Crystal record: Ta2MnFeRu4 (I4/mmm)

This crystal was built from NbMnRu2 (P4/mmm) by replacing Nb by Ta, then replacing 50% of the Mn by Fe in an ordered pattern.

The geometry is from PBEsol (420 eV cutoff) under symmetry constraints. Values from the hybrid HSE06, the machine-learned potential PET-OMat-S and r2SCAN follow a separate relaxation.

Computing times, on virtual CPUs of a shared Intel Xeon server
Method | k-points | One run
PBEsol | 8×8×8 | 2.7 min on 1 CPU
r2SCAN | 8×8×8 | 2 min on 1 CPU
HSE06 | 7×7×7 | 1.7 min on 12 CPUs
HSE12s | 7×7×7 | 1.7 min on 12 CPUs
PET-OMat-S | n/a | under 1 s on 1 CPU
PBEsol+DMFT (w2dynamics) | 10×10×10 | not given
One run is the wall time to compute the 8-atom cell from scratch, at fixed geometry with those k-points, plus any analysis of its bands, orbitals and charges, which differs between methods. DMFT's k-points and times are for primitive cells, which can have fewer atoms, and one run covers its bands and all the iterations of its loop.

The formation energy's elemental references include antiferromagnetic fcc Mn. HSE06 tends to make a metal's bands too wide and its moments too large, so a GGA is often nearer to measurement. The density of states is a broadened average over interpolated bands, and can be 20% or more from the value at the Fermi level itself. Bulk Ta2MnFeRu4 was computed with parallel spins. At its relaxed geometry under PBEsol, one antiparallel start ends within 15 meV per magnetic atom, so the true order is left open.

data_Ta2MnFeRu4
_symmetry_space_group_name_H-M 'I4/mmm'
_symmetry_Int_Tables_number 139
_cell_length_a 5.987
_cell_length_b 5.987
_cell_length_c 6.332
_cell_angle_alpha 90
_cell_angle_beta 90
_cell_angle_gamma 90
loop_
_atom_site_label
_atom_site_fract_x
_atom_site_fract_y
_atom_site_fract_z
Fe1 0 0 0
Mn1 0 0 0.5
Ta1 0 0.5 0
Ru1 0.25 0.25 0.25

Property | PBEsol | HSE06 | PET-OMat-S | r2SCAN
Formation energy (eV/atom) | −0.150 | −0.485 | −0.199 | −0.328
Spin moment per atom (μB) | 0.96 | 1.13 | n/a | 1.09
Volume per atom (Å³) | 14.19 | 14.64 | 14.73 | 14.61
Bulk modulus (GPa) | 246 | n/a | 240 | 243
Density of states within 0.4 eV of E_F (states/eV per atom) | 0.88 | 0.26 | n/a | 0.50
Shear modulus (GPa) | 104 | n/a | 98 | 115

It has no band gap in PBEsol, and the states at the Fermi level are mainly Ru d and Fe d. It has none in HSE06 or HSE12s either. Dynamical mean-field theory (PBEsol+DMFT in w2dynamics; U = 6.6 eV and J = 0.82 eV on Fe d; U = 6 eV and J = 0.76 eV on Mn d; U = 4.7 eV and J = 0.62 eV on Ru d) describes the paramagnet at 600 K. Such results depend on U and J. The paramagnet is a bad metal, in which d electrons of Fe and Mn scatter too strongly to form quasiparticles, so it has no mass enhancement. It has unscreened d moments of up to 3.5 μB.

At 0 K, PBEsol finds no imaginary vibration at the zone centre.